Relaxed structures: TaRhCo2

Biaxial strain was applied to TaRhCo2 in the (100) plane. Positive strain is tensile. The atoms and the rest of the lattice relaxed, so that the only stress is the imposed one.

TaRhCo2 (P4/mmm), relaxed in r2SCAN (VASP):
{"group": "P4/mmm", "cell": {"a": 3.718, "c": 3.672}, "sites": [["Co", "2e", 0, 0.5, 0.5], ["Rh", "1c", 0.5, 0.5, 0], ["Ta", "1a", 0, 0, 0]]}

TaRhCo2 (P4/mmm), -1% biaxial strain in the (100) plane, relaxed in r2SCAN (VASP):
{"group": "Pmmm", "cell": {"a": 3.635, "b": 3.681, "c": 3.753}, "sites": [["Co", "1d", 0.5, 0, 0.5], ["Co", "1f", 0.5, 0.5, 0], ["Rh", "1g", 0, 0.5, 0.5], ["Ta", "1a", 0, 0, 0]]}

TaRhCo2 (P4/mmm), -1% biaxial strain in the (100) plane, relaxed in PBEsol (VASP):
{"group": "Pmmm", "cell": {"a": 3.607, "b": 3.667, "c": 3.74}, "sites": [["Co", "1d", 0.5, 0, 0.5], ["Co", "1f", 0.5, 0.5, 0], ["Rh", "1g", 0, 0.5, 0.5], ["Ta", "1a", 0, 0, 0]]}

TaRhCo2 (P4/mmm), -2% biaxial strain in the (100) plane, relaxed in r2SCAN (VASP):
{"group": "Pmmm", "cell": {"a": 3.598, "b": 3.644, "c": 3.789}, "sites": [["Co", "1d", 0.5, 0, 0.5], ["Co", "1f", 0.5, 0.5, 0], ["Rh", "1g", 0, 0.5, 0.5], ["Ta", "1a", 0, 0, 0]]}

TaRhCo2 (P4/mmm), -2% biaxial strain in the (100) plane, relaxed in PBEsol (VASP):
{"group": "Pmmm", "cell": {"a": 3.571, "b": 3.63, "c": 3.778}, "sites": [["Co", "1d", 0.5, 0, 0.5], ["Co", "1f", 0.5, 0.5, 0], ["Rh", "1g", 0, 0.5, 0.5], ["Ta", "1a", 0, 0, 0]]}

TaRhCo2 (P4/mmm), -3% biaxial strain in the (100) plane, relaxed in r2SCAN (VASP):
{"group": "Pmmm", "cell": {"a": 3.561, "b": 3.607, "c": 3.826}, "sites": [["Co", "1d", 0.5, 0, 0.5], ["Co", "1f", 0.5, 0.5, 0], ["Rh", "1g", 0, 0.5, 0.5], ["Ta", "1a", 0, 0, 0]]}

TaRhCo2 (P4/mmm), -3% biaxial strain in the (100) plane, relaxed in PBEsol (VASP):
{"group": "Pmmm", "cell": {"a": 3.534, "b": 3.593, "c": 3.817}, "sites": [["Co", "1d", 0.5, 0, 0.5], ["Co", "1f", 0.5, 0.5, 0], ["Rh", "1g", 0, 0.5, 0.5], ["Ta", "1a", 0, 0, 0]]}

TaRhCo2 (P4/mmm), -3% biaxial strain in the (100) plane, other dimensions held, relaxed in r2SCAN (VASP):
{"group": "Pmmm", "cell": {"a": 3.561, "b": 3.607, "c": 3.718}, "sites": [["Co", "1d", 0.5, 0, 0.5], ["Co", "1f", 0.5, 0.5, 0], ["Rh", "1g", 0, 0.5, 0.5], ["Ta", "1a", 0, 0, 0]]}

TaRhCo2 (P4/mmm), -3% biaxial strain in the (100) plane, other dimensions held, relaxed in PBEsol (VASP):
{"group": "Pmmm", "cell": {"a": 3.534, "b": 3.593, "c": 3.704}, "sites": [["Co", "1d", 0.5, 0, 0.5], ["Co", "1f", 0.5, 0.5, 0], ["Rh", "1g", 0, 0.5, 0.5], ["Ta", "1a", 0, 0, 0]]}
